Relaxed structures: MoRuAl4

In MoRuAl4, one Al atom in 24 (next to 9 Al, 2 Mo and 3 Ru) was replaced by Zn, In or Pb. All runs used one cell of 36 atoms, in which the atoms and the lattice relaxed.

Zn substituting for Al (next to 9 Al, 2 Mo and 3 Ru) in MoRuAl4 (Cmmm), 1 in 24, relaxed in PBE (Quantum ESPRESSO):
{"group": "Imm2", "cell": {"a": 9.101, "b": 13.638, "c": 8.548}, "sites": [["Al", "2a", 0, 0, 0.5933], ["Al", "2a", 0, 0, 0.9067], ["Al", "2b", 0, 0.5, 0.0902], ["Al", "4c", 0.2462, 0, 0.4111], ["Al", "4c", 0.248, 0.5, 0.5906], ["Al", "4d", 0, 0.1659, 0.0908], ["Al", "4d", 0, 0.1671, 0.406], ["Al", "4d", 0, 0.3313, 0.9108], ["Al", "4d", 0, 0.3354, 0.5938], ["Al", "8e", 0.2479, 0.1674, 0.5901], ["Al", "8e", 0.2496, 0.3324, 0.4082], ["Mo", "4c", 0.2477, 0.5, 0.2491], ["Mo", "8e", 0.2493, 0.3344, 0.7496], ["Ru", "2a", 0, 0, 0.2477], ["Ru", "2b", 0, 0.5, 0.7624], ["Ru", "4d", 0, 0.1665, 0.7508], ["Ru", "4d", 0, 0.3329, 0.2446], ["Zn", "2b", 0, 0.5, 0.4131]]}

In substituting for Al (next to 9 Al, 2 Mo and 3 Ru) in MoRuAl4 (Cmmm), 1 in 24, relaxed in PBE (Quantum ESPRESSO):
{"group": "Imm2", "cell": {"a": 9.151, "b": 13.697, "c": 8.592}, "sites": [["Al", "2a", 0, 0, 0.5887], ["Al", "2a", 0, 0, 0.9033], ["Al", "2b", 0, 0.5, 0.086], ["Al", "4c", 0.242, 0, 0.0963], ["Al", "4c", 0.2481, 0, 0.4114], ["Al", "4d", 0, 0.1628, 0.088], ["Al", "4d", 0, 0.1663, 0.4027], ["Al", "4d", 0, 0.3269, 0.6035], ["Al", "4d", 0, 0.3306, 0.9138], ["Al", "8e", 0.2458, 0.1677, 0.589], ["Al", "8e", 0.2481, 0.3334, 0.4076], ["In", "2b", 0, 0.5, 0.4197], ["Mo", "4c", 0.2484, 0, 0.7441], ["Mo", "8e", 0.25, 0.3335, 0.7501], ["Ru", "2a", 0, 0, 0.2516], ["Ru", "2b", 0, 0.5, 0.7611], ["Ru", "4d", 0, 0.1643, 0.7544], ["Ru", "4d", 0, 0.3294, 0.2372]]}

Pb substituting for Al (next to 9 Al, 2 Mo and 3 Ru) in MoRuAl4 (Cmmm), 1 in 24, relaxed in PBE (Quantum ESPRESSO):
{"group": "Imm2", "cell": {"a": 9.181, "b": 13.755, "c": 8.585}, "sites": [["Al", "2a", 0, 0, 0.9195], ["Al", "2b", 0, 0.5, 0.0979], ["Al", "2b", 0, 0.5, 0.4119], ["Al", "4c", 0.2383, 0.5, 0.9024], ["Al", "4c", 0.2482, 0.5, 0.5888], ["Al", "4d", 0, 0.1696, 0.0859], ["Al", "4d", 0, 0.1762, 0.3954], ["Al", "4d", 0, 0.3345, 0.5978], ["Al", "4d", 0, 0.3381, 0.9123], ["Al", "8e", 0.2455, 0.3332, 0.4108], ["Al", "8e", 0.2496, 0.1677, 0.5917], ["Mo", "4c", 0.2486, 0.5, 0.2554], ["Mo", "8e", 0.2498, 0.3333, 0.7512], ["Pb", "2a", 0, 0, 0.5778], ["Ru", "2a", 0, 0, 0.237], ["Ru", "2b", 0, 0.5, 0.7465], ["Ru", "4d", 0, 0.1712, 0.764], ["Ru", "4d", 0, 0.3366, 0.2453]]}
